Relaxed structures: Si3N4

The amount of Pb in Si3N4 was varied, by putting it in place of one Si atom in cells of 56, 28 and 14 atoms. In each cell the atoms and the lattice relaxed.

Pb substituting for Si in Si3N4 (P63/m), 4.17% Pb, relaxed in PBEsol:
56
Lattice="7.6664 0.0043 0 -3.8295 6.6665 0 0 0 11.7526" pbc="T T T"
N 1.456 6.603 0.437
Si 2.442 1.15 0.722
Si 5.433 1.613 0.66
N 1.008 2.158 0.737
N 3.816 2.213 0.697
Si 3.614 3.929 0.698
N -2.494 4.693 0.683
N 2.445 0.164 2.204
N 6.227 1.866 2.204
Si 0.148 2.577 2.204
N -0.27 4.224 2.204
N 2.929 4.336 2.204
Si -1.739 5.088 2.204
Pb 1.271 5.586 2.204
Si 2.442 1.15 3.685
Si 5.433 1.613 3.747
N 1.008 2.158 3.67
N 3.816 2.213 3.71
Si 3.614 3.929 3.709
N -2.494 4.693 3.724
N 1.456 6.603 3.971
Si 0.244 2.74 5.148
N 0.027 4.474 5.143
N 2.404 0.204 5.155
N 6.29 2.108 5.182
N 2.792 4.426 5.174
Si -1.596 5.129 5.16
Si 1.421 5.507 5.254
Si 2.455 1.169 6.615
Si 5.47 1.565 6.63
N 1.052 2.219 6.612
N 3.855 2.21 6.621
Si 3.64 3.939 6.622
N -2.437 4.672 6.624
N 1.482 6.486 6.67
N 2.415 0.212 8.08
N 6.312 2.039 8.08
Si 0.245 2.734 8.08
N 2.824 4.438 8.08
N 0.03 4.467 8.08
Si -1.587 5.135 8.08
Si 1.436 5.502 8.08
Si 2.455 1.169 9.545
Si 5.47 1.565 9.53
N 1.052 2.219 9.548
N 3.855 2.21 9.539
Si 3.64 3.939 9.538
N -2.437 4.672 9.536
N 1.482 6.486 9.49
Si 1.421 5.507 10.906
N 2.404 0.204 11.004
N 6.29 2.108 10.978
Si 0.244 2.74 11.012
N 2.792 4.426 10.985
N 0.027 4.474 11.017
Si -1.596 5.129 11

Pb substituting for Si in Si3N4 (P63/m), 8.33% Pb, relaxed in HSE06:
28
Lattice="0 0 5.9162 7.6872 0.0141 0 -3.8315 6.7115 0" pbc="T T T"
N 1.531 6.652 0.533
Si 2.452 1.18 0.731
Si 5.469 1.625 0.691
N 1.021 2.204 0.744
N 3.85 2.223 0.707
Si 3.672 3.946 0.712
N -2.474 4.742 0.7
N 2.443 0.194 2.219
N 6.262 1.932 2.219
Si 0.156 2.623 2.219
N -0.248 4.279 2.219
N 2.992 4.34 2.219
Si -1.719 5.153 2.219
Pb 1.331 5.567 2.219
Si 2.452 1.18 3.706
Si 5.469 1.625 3.746
N 1.021 2.204 3.694
N 3.85 2.223 3.73
Si 3.672 3.946 3.725
N -2.474 4.742 3.737
N 1.531 6.652 3.904
N 2.408 0.223 5.177
N 6.303 2.196 5.177
Si 0.247 2.785 5.177
N 2.811 4.436 5.177
N 0.059 4.535 5.177
Si -1.583 5.191 5.177
Si 1.472 5.562 5.177

Pb substituting for Si in Si3N4 (P63/m), 8.33% Pb, relaxed in PBEsol:
28
Lattice="0 0 5.9315 7.7049 0.0141 0 -3.8403 6.7389 0" pbc="T T T"
N 1.556 6.693 0.527
Si 2.464 1.175 0.733
Si 5.489 1.646 0.692
N 1.032 2.208 0.745
N 3.859 2.229 0.709
Si 3.665 3.956 0.715
N -2.493 4.758 0.702
N 2.454 0.185 2.224
N 6.282 1.951 2.224
Si 0.17 2.635 2.224
N -0.256 4.29 2.224
N 2.975 4.344 2.224
Si -1.733 5.167 2.224
Pb 1.319 5.607 2.224
Si 2.464 1.175 3.716
N 1.032 2.208 3.704
N 3.859 2.229 3.74
Si 3.665 3.956 3.734
N -2.493 4.758 3.747
Si 5.489 1.646 3.757
N 1.556 6.693 3.921
N 2.418 0.213 5.19
N 6.323 2.227 5.19
Si 0.262 2.802 5.19
N 2.801 4.44 5.19
N 0.06 4.558 5.19
Si -1.592 5.202 5.19
Si 1.476 5.589 5.19

Pb substituting for Si in Si3N4 (P63/m), 8.33% Pb, relaxed in r2SCAN:
28
Lattice="0 0 5.924 7.6937 0.0171 0 -3.832 6.7208 0" pbc="T T T"
N 1.548 6.666 0.527
Si 2.456 1.184 0.732
Si 5.477 1.629 0.691
N 1.023 2.207 0.744
N 3.856 2.227 0.708
Si 3.676 3.953 0.714
N -2.479 4.754 0.7
N 2.448 0.195 2.222
N 6.268 1.936 2.222
Si 0.156 2.624 2.222
N -0.259 4.277 2.222
N 2.994 4.338 2.222
Si -1.724 5.163 2.222
Pb 1.326 5.577 2.222
Si 2.456 1.184 3.711
N 1.023 2.207 3.699
N 3.856 2.227 3.735
Si 3.676 3.953 3.729
N -2.479 4.754 3.743
Si 5.477 1.629 3.752
N 1.548 6.666 3.916
N 2.413 0.226 5.184
N 6.309 2.206 5.184
Si 0.247 2.791 5.184
N 2.814 4.438 5.184
N 0.061 4.545 5.184
Si -1.584 5.203 5.184
Si 1.48 5.57 5.184

Pb substituting for Si in Si3N4 (P63/m), 16.7% Pb, relaxed in HSE06:
14
Lattice="0 0 2.9933 7.6817 0.058 0 -3.7913 6.8914 0" pbc="T T T"
N 5.83 0.145 0.748
Si 2.414 1.201 0.748
Si 5.513 1.797 0.748
N 3.845 2.211 0.748
N 0.998 2.271 0.748
Si 3.67 3.955 0.748
N -2.538 4.87 0.748
N 2.391 0.196 2.245
N 6.239 2.341 2.245
Si 0.201 2.823 2.245
N 2.905 4.3 2.245
N -0.164 4.524 2.245
Si -1.72 5.308 2.245
Pb 1.441 5.812 2.245

Pb substituting for Si in Si3N4 (P63/m), 16.7% Pb, relaxed in PBEsol:
14
Lattice="0 0 2.9981 7.6633 0.0674 0 -3.7739 6.9072 0" pbc="T T T"
N 5.928 0.177 0.75
Si 2.411 1.187 0.75
Si 5.52 1.828 0.75
N 3.839 2.204 0.75
N 1.005 2.264 0.75
Si 3.626 3.955 0.75
N -2.564 4.877 0.75
N 2.387 0.18 2.249
N 6.234 2.392 2.249
Si 0.234 2.845 2.249
N 2.844 4.279 2.249
N -0.162 4.541 2.249
Si -1.733 5.306 2.249
Pb 1.429 5.879 2.249

Pb substituting for Si in Si3N4 (P63/m), 16.7% Pb, relaxed in r2SCAN:
14
Lattice="0 0 2.9941 7.677 0.0723 0 -3.7762 6.8986 0" pbc="T T T"
N 5.895 0.167 0.749
Si 2.416 1.204 0.749
Si 5.521 1.814 0.749
N 3.85 2.213 0.749
N 1.003 2.274 0.749
Si 3.661 3.964 0.749
N -2.545 4.878 0.749
N 2.391 0.197 2.246
N 6.241 2.368 2.246
Si 0.211 2.832 2.246
N 2.892 4.295 2.246
N -0.168 4.53 2.246
Si -1.724 5.316 2.246
Pb 1.438 5.846 2.246
